Crystal record: Tl2SrZn2S4 (C2/m)

Tl2SrZn2S4 was derived from Cs2SrZn2S4 (C2/m) by replacing Cs by Tl.

We optimised the atoms and lattice with plane-wave PBEsol in VASP, keeping the symmetry. We then ran G0W0@PBE (VASP) on the result. For comparison we relaxed it with the machine-learned potential PET-MAD-S 1.6.

Computing times, on virtual CPUs of a shared Intel Xeon server
Method | k-points | One run
PBEsol (VASP) | 6×3×6 | not given
r2SCAN (GPAW) | 6×3×6 | 17 min on 8 CPUs
MVS (VASP) | 6×3×6 | not given
HSE06 (VASP) | 4×2×4 | not given
RS-DDH (VASP) | 4×2×4 | not given
G0W0@PBE (VASP) | 3×2×3 | not given
evGW@r2SCAN (VASP) | 3×2×3 | not given
PET-MAD-S 1.6 | n/a | under 1 s on 1 CPU
One run is the wall time to compute the 9-atom cell from scratch, at fixed geometry with those k-points, plus any analysis of its bands, orbitals and charges, which differs between methods. One run of RS-DDH (VASP) leaves out the run for its permittivity.

The G0W0@PBE gap is rough, as its basis and k-mesh aren't fully converged. Spin-orbit coupling is left out of the properties listed below, though the crystal holds Tl. The formation energy's elemental references include the S8 molecule.

Monoclinic, C2/m (No. 12), with a = 15.544 Å, b = 3.932 Å, c = 7.629 Å, β = 109.6°
S 4i (0.2060, 0, 0.163), 4i (0.4656, 0, 0.251)
Zn 4i (0.3240, 0, 0.026)
Sr 2a (0, 0, 0)
Tl 4i (0.1224, 0, 0.549)

At 0 K, PBEsol finds no imaginary vibration at the zone centre, though r2SCAN in the program GPAW finds almost no stiffness against one strain.

Property | Method and value
Band gap (eV) | PBEsol gives 1.77, G0W0@PBE gives 2.76
Formation energy (eV/atom) | PBEsol gives −0.885, PET-MAD-S 1.6 gives −1.107
Volume per atom (Å³) | PBEsol gives 24.41, PET-MAD-S 1.6 gives 25.88
Mean static permittivity | PBEsol gives 20.8
Bulk modulus (GPa) | PBEsol gives 30

In PBEsol the gap is direct; the valence edge is mainly S p; the conduction edge is mainly Tl p and S s. evGW@r2SCAN tends to overestimate gaps. The self-consistent evGW@r2SCAN in the program VASP gives a band gap of 3.25 eV. Local-orbital vdW-DF2 in the program SIESTA disagrees on the volume per atom, giving 28.34 Å³.